Relaxed structures: Nb3Mo3N4

In Nb3Mo3N4, every Nb atom was replaced by Ti, V or Ru. Each began in the structure of Nb3Mo3N4, and the atoms and the lattice relaxed within its symmetry.

Nb3Mo3N4 (P4mm), relaxed in HSE06:
{"group": "P4mm", "cell": {"a": 3.018, "c": 12.516}, "sites": [["Mo", "1a", 0, 0, 0.0044], ["Mo", "1b", 0.5, 0.5, 0.1478], ["Mo", "1b", 0.5, 0.5, 0.4994], ["N", "1a", 0, 0, 0.1725], ["N", "1a", 0, 0, 0.8282], ["N", "1b", 0.5, 0.5, 0.3238], ["N", "1b", 0.5, 0.5, 0.6739], ["Nb", "1a", 0, 0, 0.3524], ["Nb", "1a", 0, 0, 0.6463], ["Nb", "1b", 0.5, 0.5, 0.8513]]}

Ti3Mo3N4 (P4mm), unstable to distortion according to a learned potential, relaxed in HSE06:
{"group": "P4mm", "cell": {"a": 2.944, "c": 12.463}, "sites": [["Mo", "1a", 0, 0, 0.0025], ["Mo", "1b", 0.5, 0.5, 0.1508], ["Mo", "1b", 0.5, 0.5, 0.5011], ["N", "1a", 0, 0, 0.1708], ["N", "1a", 0, 0, 0.8311], ["N", "1b", 0.5, 0.5, 0.3272], ["N", "1b", 0.5, 0.5, 0.6703], ["Ti", "1a", 0, 0, 0.3425], ["Ti", "1a", 0, 0, 0.6674], ["Ti", "1b", 0.5, 0.5, 0.8363]]}

V3Mo3N4 (P4mm), relaxed in HSE06:
{"group": "P4mm", "cell": {"a": 2.875, "c": 12.235}, "sites": [["Mo", "1a", 0, 0, 0.997], ["Mo", "1b", 0.5, 0.5, 0.1495], ["Mo", "1b", 0.5, 0.5, 0.5017], ["N", "1a", 0, 0, 0.1743], ["N", "1a", 0, 0, 0.8259], ["N", "1b", 0.5, 0.5, 0.3285], ["N", "1b", 0.5, 0.5, 0.673], ["V", "1a", 0, 0, 0.3532], ["V", "1a", 0, 0, 0.6537], ["V", "1b", 0.5, 0.5, 0.8432]]}

Ru3Mo3N4 (P4mm), spin-polarized, unstable to distortion according to a learned potential, relaxed in HSE06 (doubtful):
{"group": "P4mm", "cell": {"a": 2.913, "c": 13.195}, "sites": [["Mo", "1a", 0, 0, 0.0094], ["Mo", "1b", 0.5, 0.5, 0.1528], ["Mo", "1b", 0.5, 0.5, 0.4923], ["N", "1a", 0, 0, 0.1784], ["N", "1a", 0, 0, 0.8577], ["N", "1b", 0.5, 0.5, 0.3218], ["N", "1b", 0.5, 0.5, 0.6387], ["Ru", "1a", 0, 0, 0.3485], ["Ru", "1a", 0, 0, 0.6391], ["Ru", "1b", 0.5, 0.5, 0.8614]]}

Ru3Mo3N4 (P4mm), held on the lattice of Nb3Mo3N4, spin-polarized, relaxed in PBEsol:
{"group": "P4mm", "cell": {"a": 3.024, "c": 12.469}, "sites": [["Mo", "1a", 0, 0, 0.9975], ["Mo", "1b", 0.5, 0.5, 0.1517], ["Mo", "1b", 0.5, 0.5, 0.501], ["N", "1a", 0, 0, 0.1717], ["N", "1a", 0, 0, 0.8357], ["N", "1b", 0.5, 0.5, 0.3307], ["N", "1b", 0.5, 0.5, 0.6631], ["Ru", "1a", 0, 0, 0.3516], ["Ru", "1a", 0, 0, 0.6526], ["Ru", "1b", 0.5, 0.5, 0.8443]]}

Ru3Mo3N4 (P4mm), held on the lattice of Nb3Mo3N4, spin-polarized, relaxed in HSE06 (doubtful):
{"group": "P4mm", "cell": {"a": 3.018, "c": 12.517}, "sites": [["Mo", "1a", 0, 0, 0.0017], ["Mo", "1b", 0.5, 0.5, 0.1505], ["Mo", "1b", 0.5, 0.5, 0.5008], ["N", "1a", 0, 0, 0.1706], ["N", "1a", 0, 0, 0.8373], ["N", "1b", 0.5, 0.5, 0.3265], ["N", "1b", 0.5, 0.5, 0.6565], ["Ru", "1a", 0, 0, 0.3506], ["Ru", "1a", 0, 0, 0.654], ["Ru", "1b", 0.5, 0.5, 0.8514]]}
